Relaxed structures: GaAl2As3

The amount of Si in GaAl2As3 was varied, by putting it in place of one Al atom in cells of 30 and 12 atoms. In each cell the atoms and the lattice relaxed.

GaAl2As3 (Immm), relaxed in MS2 (VASP):
{"group": "Immm", "cell": {"a": 3.759, "b": 5.221, "c": 11.136}, "sites": [["Al", "4j", 0, 0.5, 0.165], ["As", "2c", 0, 0, 0.5], ["As", "4i", 0, 0, 0.1728], ["Ga", "2b", 0, 0.5, 0.5]]}

Si substituting for Al in GaAl2As3 (Immm), 10% Si, relaxed in PBEsol (GPAW):
30
Lattice="5.5772 2.6793 -5.6396 5.5772 2.6793 5.6396 7.3698 -5.2172 0" pbc="T T T"
Al 9.271 0.07 -3.781
As 5.57 2.665 -3.708
As 14.842 0.1 -1.959
Al 7.389 -2.574 -1.865
Al 11.095 -2.552 -1.864
As 3.697 0.009 -1.946
As 7.41 0.057 -1.929
As 11.123 0.104 -1.946
Al 7.43 2.687 -1.865
Al 11.143 2.732 -1.861
As 5.539 -2.578 -0.003
As 9.28 -2.567 0.031
As 12.909 -2.537 0.031
Ga 1.874 0.015 0.017
Ga 5.554 0.049 -0.003
Ga 9.265 0.065 -0.003
Ga 12.946 0.098 0.017
Ga 16.672 0.127 -0.005
As 9.281 2.692 -0.003
As 12.987 2.736 0.005
Al 7.387 -2.584 1.853
Si 11.095 -2.552 1.895
As 11.116 0.014 1.931
As 3.703 0.1 1.931
As 7.41 0.057 1.927
As 14.827 0.127 1.931
Al 7.433 2.697 1.853
Al 11.125 2.722 1.858
As 12.924 -2.525 3.68
Al 9.254 0.06 3.779

Si substituting for Al in GaAl2As3 (Immm), 10% Si, relaxed in LDA (CP2K):
30
Lattice="5.5322 2.6499 -5.5936 5.5322 2.6499 5.5936 7.3212 -5.1827 0" pbc="T T T"
Al 9.202 0.05 -3.752
As 5.524 2.64 -3.676
Al 7.335 -2.563 -1.85
As 3.67 0.004 -1.933
As 7.354 0.047 -1.917
As 11.038 0.09 -1.933
As 14.73 0.083 -1.943
Al 7.374 2.657 -1.85
Al 11.015 -2.544 -1.848
Al 11.055 2.695 -1.845
As 5.5 -2.562 -0.003
As 9.21 -2.558 0.027
As 12.82 -2.531 0.027
Ga 1.864 0.012 0.021
Ga 5.514 0.042 -0.002
Ga 9.194 0.052 -0.002
Ga 12.844 0.082 0.021
Ga 16.547 0.105 -0.005
As 9.209 2.656 -0.003
As 12.886 2.697 0.004
Al 7.335 -2.57 1.838
Al 7.374 2.664 1.838
Al 11.039 2.693 1.841
Si 11.015 -2.544 1.882
As 7.354 0.047 1.915
As 11.034 0.001 1.916
As 3.675 0.092 1.916
As 14.716 0.104 1.918
As 12.832 -2.522 3.651
Al 9.185 0.049 3.748

Si substituting for Al in GaAl2As3 (Immm), 25% Si, relaxed in PBEsol (GPAW):
12
Lattice="3.7597 5.2929 0 3.6498 -5.2151 0 -1.8799 -2.6464 -5.6377" pbc="T T T"
As -0.025 -5.242 -5.615
As 3.62 -5.227 -5.615
Ga -0.027 -2.627 -5.602
Ga 3.677 -2.588 -5.635
Al 1.852 0.019 -3.787
Si 1.797 -5.235 -3.746
As 1.831 -2.674 -3.708
As 5.523 -2.502 -3.708
As 3.629 -5.223 -1.974
As 3.726 0.047 -1.974
Al 3.677 -2.588 -1.865
Al 3.732 2.666 -1.873

Si substituting for Al in GaAl2As3 (Immm), 25% Si, relaxed in MS2 (GPAW):
12
Lattice="3.7071 5.2355 0 3.6998 -5.2304 0 -1.8535 -2.6177 -5.6238" pbc="T T T"
As 0.029 -5.217 -5.599
As 3.667 -5.246 -5.599
Ga -0.002 -2.616 -5.561
Al 1.852 0.001 -3.793
Si 1.848 -5.232 -3.729
As 1.865 -2.7 -3.685
As 5.538 -2.528 -3.685
As 3.68 -5.242 -1.996
As 3.723 0.014 -1.996
Al 3.705 2.619 -1.872
Al 3.702 -2.614 -1.847
Ga 5.555 0.004 -0.003

Si substituting for Al in GaAl2As3 (Immm), 25% Si, relaxed in LDA (CP2K):
12
Lattice="3.7181 5.2349 0 3.6442 -5.1828 0 -1.859 -2.6175 -5.5884" pbc="T T T"
As -0.011 -5.193 -5.571
As 3.618 -5.198 -5.571
Ga 3.663 -2.578 -5.587
Ga -0.018 -2.604 -5.54
Al 1.841 0.013 -3.754
Si 1.804 -5.196 -3.711
As 1.832 -2.653 -3.675
As 5.493 -2.504 -3.675
As 3.625 -5.192 -1.957
As 3.701 0.035 -1.957
Al 3.7 2.63 -1.863
Al 3.663 -2.578 -1.846
